Relaxed structures: Hf2TiPd4As4

One point defect at a time was put into Hf2TiPd4As4: Hf-on-As antisite (next to 2 Hf, 4 Pd and 2 Ti); Pd-on-Hf antisite (15-fold site). The perfect cell has 33 atoms. Its lattice was held, and the atoms relaxed.

Hf2TiPd4As4 (P1), relaxed in r2SCAN:
33
Lattice="6.4935 -3.8582 -0.0024 -0.093 3.8582 7.6629 -6.4935 -7.7165 0.0024" pbc="T T T"
Hf -6.488 -7.716 0.006
Hf 0.006 -7.716 0.003
Hf 0.006 -3.858 0.003
Ti -3.282 -7.716 0.983
Ti -3.282 -3.858 0.983
Ti 3.211 -3.858 0.981
As -4.963 -5.788 1.502
As 1.531 -5.788 1.5
As 1.531 -1.93 1.5
Pd -1.187 -9.647 1.917
Pd -1.187 -5.788 1.917
Pd -1.187 -1.93 1.917
Pd 0.556 -7.717 2.85
Pd 0.556 -3.859 2.85
Pd 0.556 -0.001 2.85
As -2.174 -7.718 3.26
As -2.174 -3.86 3.26
As 4.319 -3.86 3.257
Hf 5.876 -1.93 4.749
Hf -0.618 -5.788 4.751
Hf -0.618 -1.93 4.751
As -5.249 -3.858 5.244
As 1.244 -3.858 5.241
As 1.244 0 5.241
Pd -2.655 -3.857 5.683
Pd 3.838 -3.856 5.68
Pd 3.838 0.002 5.68
Pd 1.919 -5.786 6.696
Pd 1.919 -1.928 6.696
Pd 1.919 1.93 6.696
As -1.993 -5.786 7.201
As -1.993 -1.928 7.201
As 4.5 -1.928 7.198

Hf2TiPd4As4 (P1), relaxed in PBEsol:
33
Lattice="6.4063 -3.8418 0.0071 -0.0805 3.8418 7.6078 -6.4063 -7.6835 -0.0071" pbc="T T T"
Ti -3.246 -7.683 0.955
Ti -3.246 -3.842 0.955
Ti 3.16 -3.842 0.962
As -4.903 -5.764 1.49
As 1.503 -5.764 1.498
As 1.503 -1.922 1.498
Pd -1.179 -9.605 1.916
Pd -1.179 -5.764 1.916
Pd -1.179 -1.922 1.916
Pd 0.561 -7.684 2.827
Pd 0.561 -3.843 2.827
Pd 0.561 -0.001 2.827
As -2.164 -7.685 3.235
As -2.164 -3.843 3.235
As 4.242 -3.843 3.242
Hf -0.591 -5.764 4.728
Hf -0.591 -1.922 4.728
Hf 5.816 -1.922 4.735
As -5.133 -3.841 5.182
As 1.273 -3.841 5.189
As 1.273 0 5.189
Pd -2.601 -3.84 5.651
Pd 3.805 -3.84 5.658
Pd 3.805 0.002 5.658
Pd 1.907 -5.761 6.638
Pd 1.907 -1.92 6.638
Pd 1.907 1.922 6.638
As -1.967 -5.761 7.157
As -1.967 -1.92 7.157
As 4.44 -1.92 7.165
Hf -0.082 -7.683 7.603
Hf -0.082 -3.841 7.603
Hf -0.082 0 7.603

A neutral Hf-on-As antisite (next to 2 Hf, 4 Pd and 2 Ti) in Hf2TiPd4As4 (P1), 33-atom cell, relaxed in r2SCAN:
33
Lattice="6.4935 -3.8582 -0.0024 -0.093 3.8582 7.6629 -6.4935 -7.7165 0.0024" pbc="T T T"
Ti -3.39 -7.61 0.936
Ti -3.391 -3.976 0.915
Ti 3.147 -3.856 0.94
As 1.471 -5.813 1.443
As 1.481 -1.902 1.442
Pd -1.178 -9.666 1.824
Pd -1.193 -1.902 1.836
Pd -1.191 -5.805 1.877
Pd 0.642 -7.847 2.676
Pd 0.622 0.114 2.696
Pd 0.539 -3.853 2.784
As -2.115 -7.77 3.216
As 4.306 -3.861 3.199
As -2.134 -3.801 3.186
Hf -3.938 -5.792 3.464
Hf -0.609 -5.766 4.729
Hf -0.643 -1.941 4.708
Hf 5.814 -1.944 4.673
As 1.233 -3.866 5.18
As -5.305 -3.826 5.153
As 1.181 -0.024 5.163
Pd -2.726 -3.898 5.587
Pd 3.796 -3.885 5.619
Pd 3.783 0.074 5.632
Pd 1.87 -1.926 6.647
Pd 1.838 1.939 6.614
Pd 1.849 -5.8 6.788
As -2.03 -1.957 7.137
As 4.445 -1.928 7.128
As -2.067 -5.748 7.169
Hf -0.116 -7.641 7.644
Hf -0.102 -3.919 7.616
Hf -0.153 0.002 7.615

A neutral Hf-on-As antisite (next to 2 Hf, 4 Pd and 2 Ti) in Hf2TiPd4As4 (P1), 33-atom cell, relaxed in PBEsol:
33
Lattice="6.4063 -3.8418 0.0071 -0.0805 3.8418 7.6078 -6.4063 -7.6835 -0.0071" pbc="T T T"
Ti -3.317 -7.661 0.895
Ti -3.321 -3.88 0.877
Ti 3.111 -3.834 0.911
As 1.441 -5.784 1.437
As 1.448 -1.9 1.435
Pd -1.158 -9.629 1.824
Pd -1.182 -1.893 1.836
Pd -1.232 -5.771 1.885
Pd 0.62 -7.787 2.671
Pd 0.609 0.094 2.696
Pd 0.543 -3.847 2.763
As -2.091 -7.76 3.185
As -2.117 -3.763 3.162
As 4.232 -3.839 3.181
Hf -3.894 -5.766 3.442
Hf -0.59 -5.743 4.703
Hf -0.619 -1.932 4.69
Hf 5.763 -1.936 4.66
As 1.259 -3.853 5.133
As -5.194 -3.795 5.104
As 1.208 -0.035 5.121
Pd -2.67 -3.876 5.557
Pd 3.766 -3.866 5.591
Pd 3.755 0.064 5.601
Pd 1.821 1.927 6.543
Pd 1.862 -1.921 6.586
Pd 1.849 -5.767 6.718
As -2.039 -5.729 7.122
As -2.026 -1.946 7.105
As 4.389 -1.918 7.094
Hf -0.106 -7.611 7.586
Hf -0.103 -3.887 7.554
Hf -0.148 -0.012 7.55

A neutral Pd-on-Hf antisite (15-fold site) in Hf2TiPd4As4 (P1), 33-atom cell, relaxed in r2SCAN:
33
Lattice="6.4935 -3.8582 -0.0024 -0.093 3.8582 7.6629 -6.4935 -7.7165 0.0024" pbc="T T T"
Ti -3.384 -7.702 0.995
Ti 3.288 -3.868 0.977
Ti -3.311 -3.842 1.023
As 1.538 -5.775 1.507
As 1.564 -1.974 1.526
As -4.94 -5.739 1.611
Pd -1.205 -9.615 1.886
Pd -1.159 -1.964 1.891
Pd -1.231 -5.774 1.952
Pd 0.587 -3.87 2.837
Pd 0.632 -0.002 2.813
Pd 0.539 -7.695 2.857
As -2.165 -7.727 3.239
As 4.409 -3.867 3.259
As -2.152 -3.827 3.29
Hf -0.601 -5.796 4.798
Hf -0.595 -1.921 4.765
Hf 5.9 -1.932 4.782
As 1.245 -3.873 5.246
As 1.263 0.002 5.215
As -5.198 -3.854 5.275
Pd 3.815 -3.898 5.662
Pd -2.684 -3.8 5.701
Pd 3.87 -0.035 5.655
Pd 1.893 -1.925 6.691
Pd 1.936 1.904 6.714
Pd 1.845 -5.768 6.8
As -1.991 -5.799 7.18
As 4.496 -1.954 7.194
As -2.025 -1.916 7.219
Pd -0.212 -7.747 7.385
Hf -0.108 0.001 7.632
Hf -0.128 -3.841 7.661

A neutral Pd-on-Hf antisite (15-fold site) in Hf2TiPd4As4 (P1), 33-atom cell, relaxed in PBEsol:
33
Lattice="6.4063 -3.8418 0.0071 -0.0805 3.8418 7.6078 -6.4063 -7.6835 -0.0071" pbc="T T T"
Ti -3.343 -7.671 0.957
Ti 3.229 -3.856 0.954
Ti -3.272 -3.823 0.983
As 1.512 -5.751 1.504
As 1.528 -1.96 1.522
As -4.89 -5.719 1.591
Pd -1.191 -9.579 1.886
Pd -1.228 -5.754 1.948
Pd -1.145 -1.95 1.885
Pd 0.541 -7.659 2.84
Pd 0.583 -3.858 2.815
Pd 0.626 -0.002 2.794
As -2.161 -7.697 3.215
As 4.331 -3.854 3.241
As -2.142 -3.806 3.258
Hf -0.57 -1.916 4.738
Hf -0.58 -5.767 4.769
Hf 5.836 -1.927 4.766
As 1.273 -3.855 5.192
As -5.098 -3.837 5.224
As 1.288 -0.002 5.167
Pd 3.782 -3.878 5.637
Pd 3.836 -0.026 5.64
Pd -2.624 -3.788 5.665
Pd 1.896 -1.919 6.631
Pd 1.831 -5.744 6.735
Pd 1.92 1.897 6.656
As -1.949 -5.775 7.139
As -2.006 -1.906 7.174
As 4.452 -1.939 7.157
Pd -0.178 -7.709 7.368
Hf -0.117 -3.811 7.598
Hf -0.101 -0.015 7.569
